Tetragonal CdCu2ZnO4 from first principles

This crystal was derived from Cd3ZnO4 (P-43m) by replacing 66.7% of the Cd by Cu in an ordered pattern.

How was it computed?
PBEsol: plane-wave DFT (our DFT code), gave the structure
MACE-MPA-0: machine-learned potential, relaxed for itself
r2SCAN: meta-GGA DFT (our DFT code), relaxed for itself

Computing times, on virtual CPUs of a shared AMD EPYC server
Method | k-points | One run
PBEsol (our DFT code) | 7×7×7 | 46 s on 1 CPU
r2SCAN (our DFT code) | 7×7×7 | 57 s on 1 CPU
MS-B86bl (VASP) | 7×7×7 | not given
HSE06 (our DFT code) | 7×7×7 | 77 s on 8 CPUs
HSEsol (our DFT code) | 7×7×7 | 85 s on 8 CPUs
MACE-MPA-0 | n/a | under 1 s on 1 CPU
PBEsol+DMFT (w2dynamics) | 12×8×8 | not given
One run is the wall time to compute the 8-atom cell from scratch, at fixed geometry with those k-points, plus any analysis of its bands, orbitals and charges, which differs between methods. DMFT's k-points and times are for primitive cells, which can have fewer atoms, and one run covers its bands and all the iterations of its loop.

The cell's proportions changed by 49% as it relaxed. Bulk CdCu2ZnO4 was computed with parallel spins. At its relaxed geometry under PBEsol, the lower of two antiparallel starts ends within 15 meV per magnetic atom, so the true order is left open.

What does the calculation predict?
Band gap (eV): PBEsol gives 0.00, r2SCAN gives 0.55
Formation energy (eV/atom): PBEsol gives −0.791, MACE-MPA-0 gives −0.905, r2SCAN gives −0.969
Spin moment per atom (μB): PBEsol gives 0.24, r2SCAN gives 0.25
Volume per atom (Å³): PBEsol gives 11.46, MACE-MPA-0 gives 12.08, r2SCAN gives 11.52
Bulk modulus (GPa): PBEsol gives 121, MACE-MPA-0 gives 92, r2SCAN gives 127

It has no band gap in PBEsol, and the states at the Fermi level are mainly O p and Cu d. Dynamical mean-field theory (PBEsol+DMFT in w2dynamics; U = 9.4 eV and J = 0.98 eV on Cu d; a static U of 8 eV on O p) describes the paramagnet at 600 K. Such results depend on U and J, and a gap is typically 0.6 eV off. The paramagnet is an insulator, whose gap is set by a wide band with few states. It has a gap of about 2.4 eV and unscreened d moments of up to 0.9 μB.

What is known of its stability?
At 0 K, PBEsol finds no imaginary vibration at the zone centre.

Where are the atoms?
{"space_group": "P-42m (No. 111)", "abc_angstrom": [5.153, 5.153, 3.454], "angles": [90, 90, 90], "sites": [["O", "4n", 0.2359, 0.2359, 0.6909], ["Zn", "1a", 0, 0, 0], ["Cd", "1d", 0.5, 0.5, 0], ["Cu", "2f", 0, 0.5, 0.5]]}